Orthorhombic Co2Pt3PdNi2 from first principles

This crystal was derived from Fe2Pt3PdNi2 (Pmm2; itself made from Ni3Fe by substitution) by replacing Fe by Co.

The geometry is from PBE (VASP, 450 eV cutoff) under symmetry constraints. Single-point runs followed with r2SCAN (VASP). Values from the machine-learned potential SevenNet-0 follow a separate relaxation.

Computing times, on virtual CPUs of a shared server
Method | k-points | One run
PBE (VASP) | 10×10×5 | 1.8 min on 12 CPUs
r2SCAN (VASP) | 10×10×5 | 19 min on 16 CPUs
SevenNet-0 | n/a | under 1 s on 1 CPU
One run is the wall time to compute the 8-atom cell from scratch, at fixed geometry with those k-points, plus any analysis of its bands, orbitals and charges, which differs between methods.

The density of states is a broadened average over interpolated bands, and can be 20% or more from the value at the Fermi level itself. Bulk Co2Pt3PdNi2 (Co2Pt3PdNi2) was computed with parallel spins. At its relaxed geometry under PBE, one antiparallel start ends about 25 meV per magnetic atom higher, and no other order was tried.

The crystal is orthorhombic, Pmm2 (No. 25), with a = 3.745 Å, b = 3.820 Å, c = 7.503 Å. Its sites are Co 1a (0, 0, 0.006), 1a (0, 0, 0.494); Ni 1b (0, 1/2, 0.258), 1d (1/2, 1/2, 0.493); Pd 1b (0, 1/2, 0.739); Pt 1c (1/2, 0, 0.740), 1d (1/2, 1/2, 0.008), 1c (1/2, 0, 0.262).

Property | PBE | SevenNet-0 | r2SCAN
Formation energy (eV/atom) | −0.038 | −0.017 | n/a
Spin moment per atom (μB) | 0.86 | n/a | 0.94
Volume per atom (Å³) | 13.42 | 13.42 | n/a
Bulk modulus (GPa) | n/a | 213 | n/a
Density of states within 0.4 eV of E_F (states/eV per atom) | 1.38 | n/a | 0.94

It has no band gap in PBE, and the states at the Fermi level are mainly Co d, Ni d and Pt d.

At 0 K, SevenNet-0 finds no imaginary vibration in a supercell of 32 atoms.